Crystal record: Tl2AgIrCl6 (P-3m1)

This crystal was derived from Cs2NaIrCl6 (P-3m1) by replacing Na by Ag, then replacing Cs by Tl.

The geometry is from HSE06 (our DFT code, 420 eV cutoff) under symmetry constraints. Values from r2SCAN (our DFT code) and the machine-learned potential PET-OMat-S follow a separate relaxation.

Computing times, on virtual CPUs of a shared AMD EPYC server
Method | k-points | One run
HSE06 (our DFT code) | 4×4×4 | 64 s on 2 CPUs
r2SCAN (our DFT code) | 4×4×4 | 38 s on 1 CPU
SCAN (VASP) | 4×4×4 | not given
TASK (GPAW) | 4×4×4 | not given
M06-HF (VASP) | 2×2×2 | not given
HSE06+BSE (VASP) | 4×4×4 | not given
PET-OMat-S | n/a | under 1 s on 1 CPU
One run is the wall time to compute the 10-atom cell from scratch, at fixed geometry with those k-points, plus any analysis of its bands, orbitals and charges, which differs between methods. The time of a method with +BSE in its name includes its semilocal bands and screening, but not the run whose gap it borrows.

Spin-orbit coupling is left out of the properties listed below, though the crystal holds Ir and Tl.

The crystal is trigonal (P-3m1). Its primitive cell in JSON:
{"lattice_angstrom": [[7.0699, 0.0, 0.0], [-3.5349, 6.1227, 0.0], [0.0, 0.0, 6.8444]], "species": ["Ag", "Cl", "Cl", "Cl", "Cl", "Cl", "Cl", "Tl", "Tl", "Ir"], "fractional": [[0.0, 0.0, 0.0], [0.3109, 0.1554, 0.7018], [0.6891, 0.8446, 0.2982], [0.8446, 0.1554, 0.7018], [0.1554, 0.8446, 0.2982], [0.8446, 0.6891, 0.7018], [0.1554, 0.3109, 0.2982], [0.6667, 0.3333, 0.3539], [0.3333, 0.6667, 0.6461], [0.0, 0.0, 0.5]]}

At 0 K, HSE06 finds no imaginary vibration at the zone centre, though PET-OMat-S finds a vibration that is very soft or unstable.

Property | HSE06 | r2SCAN | PET-OMat-S
Band gap (eV) | 3.29 | 2.10 | n/a
Formation energy (eV/atom) | −0.861 | −0.911 | −0.885
Volume per atom (Å³) | 29.63 | 28.00 | 30.07
Bulk modulus (GPa) | n/a | n/a | 10

In HSE06 the gap is indirect. M06-HF typically makes a semiconductor's gap 4.5 eV too wide. The hybrid M06-HF in the program VASP disagrees on the band gap, giving 9.02 eV. Excitons were added by the Bethe-Salpeter equation (HSE06+BSE, in VASP), on r2SCAN bands moved rigidly to the gap of HSE06. In tests, such excitons' binding energies lay 10 to 90% above those of published calculations. The ions are held still. In a polar crystal their screening weakens the real binding, at times severalfold if it is well under 1 eV. In HSE06+BSE, the lowest direct exciton's binding energy is 2.30 eV. The binding energy counts from the smallest direct gap, and that exciton is dark or weak.